Relaxed structures: HfTi2IrSi4

Biaxial strain was applied to HfTi2IrSi4 in the (001) plane. Positive strain is tensile. Indices refer to the conventional cell of the ordered crystal (Pm). The atoms and the rest of the lattice relaxed, so that the only stress is the imposed one.

HfTi2IrSi4 (Pm), -3% biaxial strain in the (001) plane, relaxed in PBEsol (VASP):
{"group": "Pm", "cell": {"a": 4.827, "b": 3.666, "c": 6.551, "beta": 91.15}, "sites": [["Hf", "1a", 0.6366, 0, 0.3127], ["Ir", "1b", 0.3809, 0.5, 0.663], ["Si", "1a", 0.1545, 0, 0.4792], ["Si", "1a", 0.346, 0, 0.9416], ["Si", "1b", 0.6442, 0.5, 0.0281], ["Si", "1b", 0.8597, 0.5, 0.5595], ["Ti", "1a", 0.8582, 0, 0.8211], ["Ti", "1b", 0.1198, 0.5, 0.195]]}

HfTi2IrSi4 (Pm), -1.5% biaxial strain in the (001) plane, relaxed in PBEsol (VASP):
{"group": "Pm", "cell": {"a": 4.902, "b": 3.723, "c": 6.407, "beta": 91.36}, "sites": [["Hf", "1a", 0.6374, 0, 0.3173], ["Ir", "1b", 0.3828, 0.5, 0.6634], ["Si", "1a", 0.1544, 0, 0.4781], ["Si", "1a", 0.347, 0, 0.9387], ["Si", "1b", 0.6403, 0.5, 0.0287], ["Si", "1b", 0.8622, 0.5, 0.5615], ["Ti", "1a", 0.8567, 0, 0.8233], ["Ti", "1b", 0.1191, 0.5, 0.189]]}

HfTi2IrSi4 (Pm), +1.5% biaxial strain in the (001) plane, relaxed in PBEsol (VASP):
{"group": "Pm", "cell": {"a": 5.051, "b": 3.836, "c": 6.169, "beta": 91.53}, "sites": [["Hf", "1a", 0.6394, 0, 0.3256], ["Ir", "1b", 0.3811, 0.5, 0.6669], ["Si", "1a", 0.154, 0, 0.4748], ["Si", "1a", 0.349, 0, 0.933], ["Si", "1b", 0.6363, 0.5, 0.0309], ["Si", "1b", 0.8634, 0.5, 0.5648], ["Ti", "1a", 0.8558, 0, 0.8277], ["Ti", "1b", 0.1209, 0.5, 0.1763]]}

HfTi2IrSi4 (Pm), +3% biaxial strain in the (001) plane, relaxed in PBEsol (VASP):
{"group": "Pm", "cell": {"a": 5.126, "b": 3.893, "c": 6.072, "beta": 91.69}, "sites": [["Hf", "1a", 0.6403, 0, 0.3286], ["Ir", "1b", 0.3792, 0.5, 0.6673], ["Si", "1a", 0.1541, 0, 0.4738], ["Si", "1a", 0.3491, 0, 0.9301], ["Si", "1b", 0.6356, 0.5, 0.0318], ["Si", "1b", 0.8633, 0.5, 0.566], ["Ti", "1a", 0.8554, 0, 0.8298], ["Ti", "1b", 0.1231, 0.5, 0.1727]]}

HfTi2IrSi4 (Pm), +3% biaxial strain in the (001) plane, other dimensions held, relaxed in PBEsol (VASP):
{"group": "Pm", "cell": {"a": 5.126, "b": 3.893, "c": 6.279, "beta": 91.47}, "sites": [["Hf", "1a", 0.6406, 0, 0.3247], ["Ir", "1b", 0.3834, 0.5, 0.6671], ["Si", "1a", 0.1566, 0, 0.4779], ["Si", "1a", 0.3488, 0, 0.9302], ["Si", "1b", 0.6353, 0.5, 0.0304], ["Si", "1b", 0.8612, 0.5, 0.5647], ["Ti", "1a", 0.8543, 0, 0.8266], ["Ti", "1b", 0.1198, 0.5, 0.1785]]}
